Relaxed structures: Au3ZnSn3

Films of Au3ZnSn3 were cut with (0001) or (11-20) faces. Each has the bulk's composition, and bare surfaces. Indices refer to the conventional cell of the ordered crystal (R-3). The in-plane lattice was held at the bulk's, and all atoms relaxed.

Au3ZnSn3 (R-3), relaxed in PBEsol:
{"group": "R-3", "cell": {"a": 7.909, "c": 17.281}, "sites": [["Au", "18f", 0.0185, 0.395, 0.433], ["Sn", "18f", 0.0154, 0.2804, 0.6013], ["Zn", "6c", 0, 0, 0.1574]]}

Au3ZnSn3 (R-3), relaxed in r2SCAN+SOC:
{"group": "R-3", "cell": {"a": 7.936, "c": 17.502}, "sites": [["Au", "18f", 0.0173, 0.388, 0.4314], ["Sn", "18f", 0.015, 0.2901, 0.6004], ["Zn", "6c", 0, 0, 0.1608]]}

The (0001) surface of Au3ZnSn3 (R-3), 11.5 Å film, relaxed in r2SCAN:
28
Lattice="7.9532 0 0 -3.9766 6.8877 0 0 0 22.2593" pbc="T T F"
Sn 2.759 0.17 6.258
Sn 6.427 2.304 6.258
Sn 2.745 4.414 6.258
Au 1.207 2.294 7.246
Au -2.594 4.695 7.246
Au 1.386 6.786 7.246
Zn 0 4.592 7.924
Zn 0 0 7.962
Au -1.161 2.237 9.171
Au 2.62 4.764 9.171
Au -1.459 6.775 9.171
Sn 5.155 0.134 10.144
Sn 1.516 2.356 10.144
Sn 5.259 4.397 10.144
Sn -1.178 2.162 12.115
Sn 2.694 4.787 12.115
Sn -1.516 6.827 12.115
Au 5.138 0.059 13.088
Au 1.459 2.409 13.088
Au 5.333 4.42 13.088
Zn 3.977 2.296 14.297
Zn 0 4.592 14.335
Au 2.769 0.002 15.014
Au 6.567 2.397 15.014
Au 2.594 4.488 15.014
Sn 1.218 2.126 16.001
Sn -2.745 4.77 16.001
Sn 1.527 6.88 16.001

The (0001) surface of Au3ZnSn3 (R-3), 11.5 Å film, relaxed in PBEsol:
28
Lattice="7.9089 0 0 -3.9544 6.8493 0 0 0 22.2593" pbc="T T F"
Sn 2.749 0.174 6.299
Sn 6.383 2.294 6.299
Sn 2.731 4.381 6.299
Au 1.19 2.279 7.273
Au -2.576 4.679 7.273
Au 1.386 6.74 7.273
Zn 0 0 8.03
Zn 0 4.566 8.01
Au -1.15 2.227 9.181
Au 2.601 4.739 9.181
Au -1.45 6.732 9.181
Sn 5.118 0.144 10.143
Sn 1.52 2.345 10.143
Sn 5.225 4.36 10.143
Sn -1.164 2.139 12.116
Sn 2.684 4.772 12.116
Sn -1.52 6.788 12.116
Au 5.105 0.056 13.078
Au 1.45 2.4 13.078
Au 5.308 4.393 13.078
Zn 3.954 2.283 14.229
Zn 0 4.566 14.25
Au 2.764 0.004 14.987
Au 6.523 2.392 14.987
Au 2.576 4.453 14.987
Sn 1.205 2.109 15.96
Sn -2.731 4.751 15.96
Sn 1.526 6.839 15.96

The (11-20) surface of Au3ZnSn3 (R-3), 7.9 Å film, relaxed in r2SCAN:
28
Lattice="7.4442 0.0426 0 -1.1145 10.8365 0 0 0 20.5504" pbc="T T F"
Sn 5.878 10.849 7.143
Au 2.034 1.212 7.281
Sn 4.711 2.131 7.4
Au 4.728 8.443 7.381
Sn 3.75 5.85 7.524
Au 6.099 4.497 7.99
Au 1.053 5.947 8.105
Zn 1.026 3.356 8.196
Sn 2.279 8.409 8.582
Zn 6.326 7.057 8.974
Sn 0.593 10.631 9.661
Au 3.009 2.315 9.885
Sn 5.864 1.138 10.04
Au 5.626 9.346 10.057
Sn 4.745 4.344 10.511
Au 3.868 6.973 10.494
Au 0.156 3.124 10.665
Sn 1.457 5.645 10.889
Zn 3.169 9.262 11.576
Sn -0.228 7.867 11.968
Zn 2.139 2.083 12.354
Au 0.997 10.329 12.445
Au 4.51 0.985 12.561
Sn 5.744 10.468 13.026
Sn 5.898 3.351 13.15
Au 4.767 7.875 13.169
Au 1.131 4.228 13.269
Sn 3.616 5.47 13.407

The (11-20) surface of Au3ZnSn3 (R-3), 7.9 Å film, relaxed in PBEsol:
28
Lattice="7.3506 0.001 0 -1.1604 10.7348 0 0 0 20.5504" pbc="T T F"
Sn 6.869 0.023 7.137
Au 2.008 1.173 7.297
Sn 4.609 2.129 7.367
Au 4.648 8.334 7.39
Sn 3.718 5.758 7.608
Au 6.062 4.408 8.019
Au 1.045 5.925 8.114
Zn 1.088 3.351 8.194
Sn 2.232 8.383 8.655
Zn 6.253 6.988 8.991
Sn 0.447 10.556 9.692
Au 2.948 2.292 9.91
Sn 5.695 1.119 10.012
Au 5.395 9.252 10.052
Sn 4.751 4.25 10.539
Au 3.89 6.851 10.498
Au 0.147 3.076 10.641
Sn 1.487 5.546 10.859
Zn 3.032 9.116 11.559
Sn -0.297 7.72 11.895
Zn 2.007 2.017 12.357
Au 0.89 10.178 12.437
Au 4.384 0.96 12.532
Sn 5.567 10.346 12.942
Sn 5.837 3.24 13.183
Au 4.637 7.77 13.161
Au 1.088 4.195 13.253
Sn 3.577 5.346 13.414

The (11-20) surface of Au3ZnSn3 (R-3), 7.9 Å film, relaxed in r2SCAN+SOC:
28
Lattice="7.4179 0.034 0 -1.1229 10.8053 0 0 0 20.5504" pbc="T T F"
Sn 5.783 10.832 7.18
Au 1.954 1.197 7.352
Sn 4.614 2.126 7.424
Sn 3.62 5.886 7.379
Au 4.598 8.455 7.4
Au 5.938 4.528 7.905
Au 0.958 5.897 8.054
Zn 0.823 3.312 8.15
Sn 2.177 8.34 8.63
Zn 6.207 7.017 8.92
Sn 0.573 10.589 9.736
Au 2.954 2.327 9.875
Sn 5.827 1.131 10.083
Au 5.59 9.301 10.054
Sn 4.738 4.322 10.467
Au 3.853 6.958 10.497
Au 0.193 3.093 10.675
Sn 1.451 5.636 10.814
Zn 3.236 9.241 11.631
Sn -0.153 7.885 11.92
Zn 2.325 2.108 12.4
Au 1.067 10.328 12.496
Au 4.627 0.926 12.645
Sn 5.951 3.327 13.127
Au 1.193 4.222 13.198
Au 4.845 7.804 13.151
Sn 5.822 10.373 13.172
Sn 3.659 5.426 13.371
